Crystal record: TiMo2PtS8 (P3m1)

This crystal was modelled from TiMo2ReS8 (P3m1; itself made from MoS2 by substitution) by replacing Re by Pt.

Method
We optimised the atoms and lattice with plane-wave PBE+D3(BJ) in GPAW, keeping the symmetry.

Computing times, on virtual CPUs of a shared server
Method | k-points | One run
PBE+D3(BJ) (GPAW) | 11×11×1 | 1.7 min on 4 CPUs
r2SCAN+rVV10 (VASP) | 11×11×1 | not given
One run is the wall time to compute the 12-atom cell from scratch, at fixed geometry with those k-points, plus any analysis of its bands, orbitals and charges, which differs between methods.

The density of states is a broadened average over interpolated bands, and can be 20% or more from the value at the Fermi level itself. The orbitals' densities at the program's own Fermi level add up to more than the PBE+D3(BJ) density of states. Two such values in three are over 10% too low, and some by half. The formation energy's elemental references include the S8 molecule.

Structure
The crystal is trigonal (P3m1). Its primitive cell in extended XYZ format, in Å:
12
Lattice="3.2289 0 0 -1.6144 2.7963 0 0 0 23.5221" pbc="T T T"
S 0 0 7.176
S 1.614 0.932 4.631
S 0 0 10.216
S 1.614 0.932 1.533
S 0 0 19.053
S 1.614 0.932 16.167
S 0 0 22.133
S 1.614 0.932 13.089
Ti 1.614 0.932 8.717
Mo 0 0 14.628
Mo 1.614 0.932 20.593
Pt 0 0 3.197

Properties
Property | PBE+D3(BJ)
Formation energy (eV/atom) | −0.768
Volume per atom (Å³) | 17.70
Density of states within 0.4 eV of E_F (states/eV per atom) | 0.33

It has no band gap in PBE+D3(BJ), and the states at the Fermi level are mainly S p, Ti d and Pt d.